Relaxed structures: TiSi

The outermost plane of Ti on both faces of a (010) film of TiSi was replaced by Nb, Hf or Ta. The film has 8 atoms in its cell. They relaxed, at the in-plane lattice that an earlier step gave it.

A (010) film of TiSi, about 8 Å thick, with Nb for the outermost Ti, relaxed in PBEsol (Quantum ESPRESSO):
8
Lattice="3.6253 0 0 0 3.7939 0 0 0 19.1647" pbc="T T F"
Nb 1.813 0 6.416
Si 0 1.897 6.537
Ti 0 0 8.495
Si 1.813 1.897 8.537
Si 0 1.897 10.628
Ti 1.813 0 10.669
Si 1.813 1.897 12.628
Nb 0 0 12.749

A (010) film of TiSi, about 8 Å thick, with Hf for the outermost Ti, relaxed in PBEsol (Quantum ESPRESSO):
8
Lattice="3.6253 0 0 0 3.7939 0 0 0 19.1647" pbc="T T F"
Hf 1.813 0 6.235
Si 0 1.897 6.495
Ti 0 0 8.469
Si 1.813 1.897 8.539
Si 0 1.897 10.626
Ti 1.813 0 10.696
Si 1.813 1.897 12.67
Hf 0 0 12.93

A (010) film of TiSi, about 8 Å thick, with Ta for the outermost Ti, relaxed in PBEsol (Quantum ESPRESSO):
8
Lattice="3.6253 0 0 0 3.7939 0 0 0 19.1647" pbc="T T F"
Ta 1.813 0 6.406
Si 0 1.897 6.482
Ti 0 0 8.461
Si 1.813 1.897 8.566
Si 0 1.897 10.599
Ti 1.813 0 10.704
Si 1.813 1.897 12.683
Ta 0 0 12.759
